Tetragonal V2O2Se from first principles

V2O2Se was built from Sc2O2Se (I4/mmm; itself made from Bi2O2Se by substitution) by replacing Sc by Y, then replacing Y by V.

How was it computed?
Structure relaxed by PBEsol in the program GPAW. Also run on that structure: r2SCAN (VASP). Relaxed separately: the machine-learned potential MACE-MPA-0.

Computing times, on virtual CPUs of a shared server
Method | k-points | One run
PBEsol (GPAW) | 9×9×9 | 3 min on 8 CPUs
r2SCAN (VASP) | 9×9×9 | not given
MACE-MPA-0 | n/a | under 1 s on 1 CPU
One run is the wall time to compute the 5-atom cell from scratch, at fixed geometry with those k-points, plus any analysis of its bands, orbitals and charges, which differs between methods.

A machine-learned potential finds that this structure, once disturbed, distorts and gains at least 108 meV per atom. The density of states is a broadened average over interpolated bands, and can be 20% or more from the value at the Fermi level itself. The spins were started parallel, and another order may lie lower.

Where are the atoms?
{"space_group": "I4/mmm (No. 139)", "abc_angstrom": [3.4, 3.4, 10.565], "angles": [90, 90, 90], "sites": [["O", "4d", 0, 0.5, 0.25], ["V", "4e", 0, 0, 0.3465], ["Se", "2a", 0, 0, 0]]}

What does the calculation predict?
Property | Method and value
Formation energy (eV/atom) | PBEsol gives −1.520
Spin moment per atom (μB) | PBEsol gives 0.73, r2SCAN gives 0.80
Volume per atom (Å³) | PBEsol gives 12.21, MACE-MPA-0 gives 13.26
Bulk modulus (GPa) | MACE-MPA-0 gives 146
Density of states at E_F (states/eV per atom) | PBEsol gives 0.49, r2SCAN gives 0.11

It has no band gap in PBEsol, and the states at the Fermi level are mainly V d.

What is known of its stability?
At 0 K, MACE-MPA-0 finds it unstable, with imaginary vibration at the zone centre (down to 66i cm⁻¹).